Relaxed structures: GaSe

In GaSe, one Se atom in 16 was replaced by As or Sb. All runs used one cell of 32 atoms, in which the atoms and the lattice relaxed.

GaSe (P63/mmc), relaxed in PBE+D3(BJ) (VASP):
{"group": "P6_3/mmc", "cell": {"a": 3.774, "c": 15.942}, "sites": [["Ga", "4f", "1/3", "2/3", 0.6734], ["Se", "4f", "1/3", "2/3", 0.0994]]}

As substituting for Se in GaSe (P63/mmc), 1 in 16, spin-polarized, relaxed in PBE+D3(BJ) (VASP):
{"group": "P3m1", "cell": {"a": 7.59, "c": 15.615}, "sites": [["As", "1a", 0, 0, 0.5911], ["Ga", "1a", 0, 0, 0.1728], ["Ga", "1a", 0, 0, 0.3294], ["Ga", "1c", "2/3", "1/3", 0.6708], ["Ga", "1c", "2/3", "1/3", 0.8276], ["Ga", "3d", 0.0002, 0.5001, 0.1729], ["Ga", "3d", 0.0003, 0.5001, 0.3298], ["Ga", "3d", 0.1591, 0.3183, 0.6683], ["Ga", "3d", 0.1664, 0.3328, 0.8258], ["Se", "1a", 0, 0, 0.9015], ["Se", "1c", "2/3", "1/3", 0.0984], ["Se", "1c", "2/3", "1/3", 0.404], ["Se", "3d", 0.0006, 0.5003, 0.9012], ["Se", "3d", 0.002, 0.501, 0.6009], ["Se", "3d", 0.1663, 0.3326, 0.4043], ["Se", "3d", 0.1667, 0.3334, 0.0983]]}

Sb substituting for Se in GaSe (P63/mmc), 1 in 16, spin-polarized, relaxed in PBE+D3(BJ) (VASP) (doubtful):
{"group": "P3m1", "cell": {"a": 7.596, "c": 15.834}, "sites": [["Ga", "1a", 0, 0, 0.1715], ["Ga", "1a", 0, 0, 0.3259], ["Ga", "1c", "2/3", "1/3", 0.6741], ["Ga", "1c", "2/3", "1/3", 0.8289], ["Ga", "3d", 0.1628, 0.3257, 0.6743], ["Ga", "3d", 0.167, 0.3341, 0.829], ["Ga", "3d", 0.5002, 0.0005, 0.1716], ["Ga", "3d", 0.5005, 0.0009, 0.3264], ["Sb", "1a", 0, 0, 0.5799], ["Se", "1a", 0, 0, 0.9027], ["Se", "1c", "2/3", "1/3", 0.0979], ["Se", "1c", "2/3", "1/3", 0.4007], ["Se", "3d", 0.0023, 0.5012, 0.6039], ["Se", "3d", 0.1667, 0.3334, 0.3995], ["Se", "3d", 0.1668, 0.3336, 0.0984], ["Se", "3d", 0.5004, 0.0007, 0.9031]]}
